Relaxed structures: BaMgZnGa2

The amount of Al in BaMgZnGa2 was varied, by putting it in place of one Ga atom in cells of 25 and 10 atoms. In each cell the atoms and the lattice relaxed.

BaMgZnGa2 (I-4m2), relaxed in PBEsol (GPAW):
{"group": "I-4m2", "cell": {"a": 4.54, "c": 11.24}, "sites": [["Ba", "2a", 0, 0, 0], ["Ga", "4e", 0, 0, 0.3844], ["Mg", "2d", 0, 0.5, 0.75], ["Zn", "2c", 0, 0.5, 0.25]]}

BaMgZnGa2 (I-4m2), relaxed in MS1 (VASP):
{"group": "I-4m2", "cell": {"a": 4.589, "c": 11.31}, "sites": [["Ba", "2a", 0, 0, 0], ["Ga", "4e", 0, 0, 0.3836], ["Mg", "2d", 0, 0.5, 0.75], ["Zn", "2c", 0, 0.5, 0.25]]}

Al substituting for Ga in BaMgZnGa2 (I-4m2), 10% Al, relaxed in r2SCAN (VASP):
25
Lattice="-6.8953 -2.2928 -5.6455 -6.8953 -2.2928 5.6455 -2.2995 6.8815 5.6455" pbc="T T T"
Mg -9.201 -2.284 -2.824
Zn -6.913 0.011 -2.823
Ba -9.194 0.001 0.022
Ba -4.607 -0.008 -0.015
Ba -9.183 4.578 0.015
Ga -11.493 -2.29 1.321
Ga -11.494 2.307 1.302
Ga -6.895 2.292 1.321
Ga -2.299 2.294 1.304
Zn -9.183 -2.29 2.831
Mg -11.558 0.016 2.803
Mg -6.83 -0.013 2.803
Zn -9.205 2.292 2.831
Zn -4.58 2.284 2.822
Mg -6.896 4.588 2.824
Al -9.194 0.001 4.317
Ga -9.199 4.582 4.329
Ga -4.593 4.595 4.329
Ga -13.802 0.006 4.353
Ga -4.586 -0.003 4.353
Ba -6.886 2.304 5.631
Ba -11.504 2.306 5.66
Ga -9.194 4.577 6.947
Mg -9.188 2.286 8.467
Zn -6.896 4.588 8.466

Al substituting for Ga in BaMgZnGa2 (I-4m2), 10% Al, relaxed in PBEsol (GPAW):
25
Lattice="-6.8321 -2.2728 -5.6236 -6.8321 -2.2728 5.6236 -2.278 6.8205 5.6236" pbc="T T T"
Mg -9.112 -2.261 -2.812
Zn -6.848 0.004 -2.812
Ba -9.11 0.001 0.026
Ba -4.562 -0.007 -0.01
Ba -9.101 4.539 0.009
Ga -11.389 -2.272 1.311
Ga -11.387 2.287 1.297
Ga -6.831 2.274 1.311
Ga -2.278 2.274 1.292
Zn -9.103 -2.28 2.815
Mg -11.45 0.012 2.794
Mg -6.769 -0.01 2.794
Zn -9.116 2.282 2.815
Zn -4.539 2.27 2.812
Mg -6.833 4.547 2.814
Ga -13.678 0.001 4.34
Al -9.11 0.001 4.294
Ga -4.542 0.001 4.34
Ga -9.113 4.544 4.32
Ga -4.553 4.551 4.32
Ba -11.397 2.283 5.632
Ba -6.825 2.281 5.613
Ga -9.111 4.535 6.921
Mg -9.107 2.263 8.435
Zn -6.833 4.547 8.436

Al substituting for Ga in BaMgZnGa2 (I-4m2), 25% Al, relaxed in r2SCAN (VASP):
10
Lattice="4.6241 4.5991 0 4.6166 -4.5916 0 -2.312 -2.2995 -5.6467" pbc="T T T"
Ba 2.308 -2.296 -5.578
Ga 4.62 0.004 -4.385
Ga 0 0 -4.284
Mg 4.726 -2.244 -2.843
Zn 2.349 0.038 -2.818
Zn 6.892 -0.031 -2.818
Mg 4.515 2.251 -2.843
Al 2.308 -2.296 -1.377
Ga 2.312 2.3 -1.242
Ba 0 0 -0.045

Al substituting for Ga in BaMgZnGa2 (I-4m2), 25% Al, relaxed in PBEsol (GPAW):
10
Lattice="4.5775 4.5576 0 4.5714 -4.5514 0 -2.2888 -2.2788 -5.6242" pbc="T T T"
Ba 2.286 -2.276 -5.561
Ga 4.574 0.003 -4.371
Ga 0 0 -4.267
Mg 4.674 -2.226 -2.829
Zn 2.318 0.035 -2.809
Zn 6.831 -0.029 -2.809
Mg 4.475 2.232 -2.829
Al 2.286 -2.276 -1.372
Ga 2.289 2.279 -1.232
Ba 0 0 -0.041

Al substituting for Ga in BaMgZnGa2 (I-4m2), 25% Al, relaxed in MS1 (VASP):
10
Lattice="4.6543 4.6298 0 4.6231 -4.5985 0 -2.3271 -2.3149 -5.6585" pbc="T T T"
Ba 2.312 -2.299 -5.587
Ga 4.639 0.016 -4.405
Ga 0 0 -4.287
Mg 4.731 -2.233 -2.836
Zn 6.899 -0.045 -2.832
Zn 2.378 0.076 -2.832
Mg 4.547 2.264 -2.836
Al 2.312 -2.299 -1.389
Ga 2.327 2.315 -1.24
Ba 0 0 -0.048
